Relaxed structures: Mg2Zn2STe3

Films of Mg2Zn2STe3 with (010) faces were cut to different thicknesses. Each has the bulk's composition, and bare surfaces. Indices refer to the conventional cell of the ordered crystal (Cm). The in-plane lattice was held at the bulk's, and all atoms relaxed.

The (010) surface of Mg2Zn2STe3 (Cm), 4.3 Å film, relaxed in PBEsol (VASP):
16
Lattice="7.4227 -0.0008 0 -2.6272 14.0844 0 0 0 15.1274" pbc="T T F"
Te 0.879 11.338 6.094
Te 0.914 0.64 6.219
Te 5.985 4.211 6.231
S 3.459 7.838 6.625
Zn 6.271 1.838 7.213
Zn -1.202 12.37 7.195
Mg 1.443 8.939 7.303
Mg 3.944 5.64 7.43
Mg 2.63 12.682 7.698
Mg 2.757 1.897 7.825
Zn 0.112 5.327 7.933
Zn 4.958 8.88 7.915
S 4.773 0.796 8.502
Te -0.399 7.682 8.909
Te 4.672 11.253 8.896
Te 2.193 4.295 9.034

The (010) surface of Mg2Zn2STe3 (Cm), 6.4 Å film, relaxed in PBEsol (VASP):
24
Lattice="7.4227 -0.0008 0 -2.6272 14.0844 0 0 0 17.2548" pbc="T T F"
Te 1.124 11.562 6.191
Te 1.083 0.781 6.273
Te 6.169 4.265 6.284
S 3.619 7.955 6.591
Mg 3.846 5.599 6.84
Mg 1.456 8.93 6.863
Zn -1.164 12.417 6.942
Zn 6.284 1.81 7.067
S 4.849 0.874 8.627
Mg 2.423 1.552 8.627
Te 2.214 4.329 8.627
Zn -0.34 5.059 8.627
Te -0.324 7.731 8.627
Zn 4.551 8.561 8.627
Te 4.696 11.234 8.627
Mg 2.181 12.461 8.627
Zn 6.284 1.81 10.188
Zn -1.164 12.417 10.313
Mg 3.846 5.599 10.415
Mg 1.456 8.93 10.392
S 3.619 7.955 10.664
Te 1.083 0.781 10.982
Te 6.169 4.265 10.971
Te 1.124 11.562 11.064

The (010) surface of Mg2Zn2STe3 (Cm), 8.5 Å film, relaxed in PBEsol (VASP):
32
Lattice="7.4227 -0.0008 0 -2.6272 14.0844 0 0 0 19.3822" pbc="T T F"
Te 1.072 11.552 6.018
Te 1.04 0.751 6.225
Te 6.179 4.239 6.227
S 3.627 7.965 6.702
Mg 1.521 9.045 7.035
Zn -1.134 12.414 6.994
Mg 3.982 5.641 7.079
Zn 6.331 1.846 7.187
Mg 2.23 12.531 8.328
Mg 2.495 1.582 8.438
Zn -0.201 5.118 8.444
Zn 4.635 8.647 8.636
S 4.883 0.895 8.696
Te -0.28 7.754 8.673
Te 4.715 11.296 8.708
Te 2.294 4.35 8.791
Te 0.98 11.392 10.591
Te 1.034 0.712 10.709
Zn 5.948 1.605 10.747
Te 6.029 4.254 10.675
S 3.57 7.938 10.686
Mg 1.181 8.624 10.944
Zn -1.515 12.161 10.938
Mg 3.544 5.488 11.054
Zn 5.017 8.888 12.195
Mg 2.835 2.003 12.347
Mg 2.668 12.684 12.304
Zn 0.18 5.371 12.388
S 4.941 0.923 12.681
Te -0.274 7.793 13.158
Te 4.865 11.281 13.155
Te 2.385 4.509 13.364

The (010) surface of Mg2Zn2STe3 (Cm), 10.6 Å film, relaxed in PBEsol (VASP):
40
Lattice="7.4227 -0.0008 0 -2.6272 14.0844 0 0 0 21.5097" pbc="T T F"
Te 1.157 11.622 6.089
Te 6.192 4.219 6.247
Te 1.056 0.782 6.26
S 3.663 8.02 6.72
Mg 3.987 5.678 6.922
Mg 1.535 9.062 6.968
Zn -1.099 12.442 6.961
Zn 6.332 1.834 7.232
Mg 2.509 1.601 8.494
Zn -0.222 5.104 8.492
Mg 2.267 12.532 8.467
Te 2.287 4.365 8.569
Te -0.278 7.752 8.577
Te 4.755 11.284 8.636
Zn 4.644 8.643 8.708
S 4.892 0.903 8.767
Te 1.067 0.758 10.755
Zn 5.967 1.631 10.755
Te 6.069 4.277 10.755
Mg 3.547 5.48 10.755
S 3.619 7.95 10.755
Mg 1.229 8.628 10.755
Te 1.063 11.439 10.755
Zn -1.446 12.216 10.755
S 4.892 0.903 12.742
Zn 4.644 8.643 12.802
Te 2.287 4.365 12.941
Te -0.278 7.752 12.933
Te 4.755 11.284 12.873
Mg 2.509 1.601 13.016
Zn -0.222 5.104 13.018
Mg 2.267 12.532 13.043
Zn 6.332 1.834 14.277
Mg 1.535 9.062 14.541
Zn -1.099 12.442 14.549
Mg 3.987 5.678 14.588
S 3.663 8.02 14.79
Te 1.056 0.782 15.25
Te 6.192 4.219 15.263
Te 1.157 11.622 15.421
